Relaxed structures: BaSrF2I2

In BaSrF2I2, every Ba atom was replaced by Ca, Cd or Pb. Each began in the structure of BaSrF2I2, and the atoms and the lattice relaxed within its symmetry.

CdSrF2I2 (R-3m), relaxed in PBEsol (VASP):
{"group": "R-3m", "cell": {"a": 4.039, "c": 33.788}, "sites": [["Cd", "3a", 0, 0, 0], ["F", "6c", 0, 0, 0.1413], ["I", "6c", 0, 0, 0.3861], ["Sr", "3b", 0, 0, 0.5]]}

PbSrF2I2 (R-3m), held on the lattice of BaSrF2I2, relaxed in PBEsol (VASP):
{"group": "R-3m", "cell": {"a": 4.261, "c": 36.157}, "sites": [["F", "6c", 0, 0, 0.146], ["I", "6c", 0, 0, 0.3891], ["Pb", "3a", 0, 0, 0], ["Sr", "3b", 0, 0, 0.5]]}
